Relaxed structures: TaWTe4

The amount of Sb in TaWTe4 was varied, by putting it in place of one Te atom (next to 3 Ta) in cells of 24 and 6 atoms. In each cell the atoms and the lattice relaxed.

Sb substituting for Te (next to 3 Ta) in TaWTe4 (P-6m2), 6.25% Sb, relaxed in rev-vdW-DF2 (Quantum ESPRESSO) (doubtful):
{"group": "P3m1", "cell": {"a": 7.181, "c": 14.071}, "sites": [["Sb", "1b", "1/3", "2/3", 0.3546], ["Ta", "1a", 0, 0, 0.4979], ["Ta", "3d", 0.0173, 0.5087, 0.5005], ["Te", "1a", 0, 0, 0.1297], ["Te", "1a", 0, 0, 0.8721], ["Te", "1b", "1/3", "2/3", 0.6398], ["Te", "3d", 0.0002, 0.5001, 0.1291], ["Te", "3d", 0.3341, 0.167, 0.368], ["Te", "3d", 0.3364, 0.1682, 0.6307], ["Te", "3d", 0.5002, 0.0004, 0.8725], ["W", "1b", "1/3", "2/3", 0.0007], ["W", "3d", 0.3326, 0.1663, 0.0009]]}

Sb substituting for Te (next to 3 Ta) in TaWTe4 (P-6m2), 25% Sb, relaxed in rev-vdW-DF2 (Quantum ESPRESSO):
6
Lattice="3.4697 0 0 -1.7348 3.0048 0 0 0 14.7184" pbc="T T T"
Te 0 2.003 1.846
Sb 0 0 5.27
Ta 0 2.003 7.461
Te 0 0 9.39
Te 0 2.003 12.845
W 0 0 14.702
